Pb6S2TeSe3 (C2)

This crystal was derived from Pb3SSe2 (C2/c) by rearranging the S and Se atoms into a pattern of space group Immm, then replacing 25% of the Se by Te in an ordered pattern.

Method
Structure relaxed by HSE06 in the program VASP. Relaxed separately: r2SCAN (VASP) and the machine-learned potential PET-MAD-S 1.6.

Computing times, on virtual CPUs of a shared Intel Xeon server
Method | k-points | One run
HSE06 (VASP) | 2×2×2 | 6.4 min on 8 CPUs
r2SCAN (VASP) | 4×4×4 | 3.5 min on 4 CPUs
TPSSh (VASP) | 2×2×2 | 3.9 min on 12 CPUs
G0W0@r2SCAN (VASP) | 2×2×2 | 17 min on 16 CPUs
evGW0@r2SCAN (VASP) | 2×2×2 | 22 min on 16 CPUs
PET-MAD-S 1.6 | n/a | under 1 s on 1 CPU
One run is the wall time to compute the 12-atom cell from scratch, at fixed geometry with those k-points, plus any analysis of its bands, orbitals and charges, which differs between methods. Semilocal runs correct the energies, forces and stresses of HSE06 (VASP) and TPSSh (VASP) for a coarse k-mesh, and a single run's time leaves them out.

Spin-orbit coupling is left out of the properties listed below, though the crystal holds Pb and Te. The formation energy's elemental references include the S8 molecule. The HSE06 k-mesh is coarse, which can put its gap about 0.05 eV off.

Structure
The crystal is monoclinic, C2 (No. 5), with a = 7.549 Å, b = 13.100 Å, c = 7.556 Å, β = 109.7°. Its sites are S 2a (0, 0.3300, 0), 2b (0, 0.8366, 1/2); Te 2b (0, 0.1656, 1/2); Se 2a (0, 0.6653, 0), 2b (0, 0.5004, 1/2), 2a (0, 0.0077, 0); Pb 4c (0.242, 0.4929, 0.244), 4c (0.255, 0.1774, 0.241), 4c (0.242, 0.8423, 0.251).

Properties
Property | Method and value
Band gap (eV) | HSE06 gives 0.86, r2SCAN gives 0.70
Formation energy (eV/atom) | HSE06 gives −0.549, r2SCAN gives −0.632, PET-MAD-S 1.6 gives −0.647
Volume per atom (Å³) | HSE06 gives 29.30, r2SCAN gives 29.44, PET-MAD-S 1.6 gives 29.57

In HSE06 the gap is direct in this ordered cell; the valence edge is mainly Pb s and Se p; the conduction edge is mainly Pb p. The self-consistent evGW0@r2SCAN in the program VASP gives a band gap of 0.71 eV. PBEsol in the program GPAW disagrees on the band gap, giving 0.15 eV.

Stability
At 0 K, PET-MAD-S 1.6 finds it unstable, with imaginary vibration at the zone centre (down to 61i cm⁻¹). Its HSE06 energy of mixing from Pb3SSe2 and Pb3STe2 in the C2/m structure is +6 meV/atom.